Orthorhombic ZrMoVN3 from first principles

This crystal was derived from ZrMoCrN3 (Imm2; itself made from Zr2CrN3 by substitution) by replacing Cr by V.

Our DFT code relaxed the cell in PBEsol, with our DFT code's soft PAW datasets, plane waves to 420 eV, Gaussian smearing of 0.1 eV. That geometry also served for the hybrid HSE06 (our DFT code). A copy was also relaxed with the machine-learned potential PET-OMat-S and N12 (VASP).

Computing times, on virtual CPUs of a shared Intel Xeon server
Method | k-points | One run
PBEsol (our DFT code) | 12×12×12 | 97 s on 1 CPU
N12 (VASP) | 12×12×12 | not given
r2SCAN (our DFT code) | 12×12×12 | 4.4 min on 1 CPU
HSE06 (our DFT code) | 10×10×10 | 8.9 min on 8 CPUs
RPA@r2SCAN (VASP) | n/a | not given
PET-OMat-S | n/a | under 1 s on 1 CPU
PBEsol+DMFT (w2dynamics) | 12×12×12 | not given
One run is the wall time to compute the 6-atom cell from scratch, at fixed geometry with those k-points, plus any analysis of its bands, orbitals and charges, which differs between methods. The RPA's time for a cell covers about twenty starts of its program, on the primitive cell and several k-meshes, which count as one run. DMFT's k-points and times are for primitive cells, which can have fewer atoms, and one run covers its bands and all the iterations of its loop.

A machine-learned potential finds that this structure, once disturbed, distorts and gains at least 52 meV per atom. HSE06 tends to make a metal's bands too wide and its moments too large, so a GGA is often nearer to measurement. N12 is a nonseparable gradient functional of the Minnesota family, fitted to molecules and solids. The density of states is a broadened average over interpolated bands, and can be 20% or more from the value at the Fermi level itself.

Property | PBEsol | HSE06 | PET-OMat-S | N12
Formation energy (eV/atom) | −0.900 | n/a | −0.818 | −0.672
Volume per atom (Å³) | 10.35 | n/a | 10.72 | 10.29
Density of states at E_F (states/eV per atom) | 0.62 | 0.41 | n/a | 0.64

It has no band gap in PBEsol, and the states at the Fermi level are mainly V d and Mo d. It has none in HSE06 either. Dynamical mean-field theory (PBEsol+DMFT in w2dynamics; U = 3.7 eV and J = 0.53 eV on Mo d; U = 5.8 eV and J = 0.64 eV on V d; a static U of 6 eV on N p) describes the paramagnet at 600 K. Such results depend on U and J, and some true Mott insulators stay metals. The paramagnet is a Fermi liquid. It has a mass enhancement of 1.2 and no large unscreened d moment.

At 0 K, PET-OMat-S finds it unstable, with imaginary vibration at the zone centre (down to 298i cm⁻¹). The RPA's numerical error is about 5 meV per atom in a crystal with a clear gap and 15 in one without, or at times three times that, so it doesn't resolve smaller differences. In RPA@r2SCAN (VASP), at the PBEsol geometry and so with some strain energy, this crystal's formation energy from the elements is −0.738 eV/atom.

The crystal is orthorhombic (Imm2). Its primitive cell in extended XYZ format, in Å:
6
Lattice="-2.8808 0 0 0 3.7118 0 1.4404 -1.8559 -5.8053" pbc="T T T"
N 0 1.856 -0.066
N 0 0 -1.934
N -1.44 1.856 -3.78
V 0 0 -0.072
Zr 0 0 -4.033
Mo -1.44 1.856 -1.726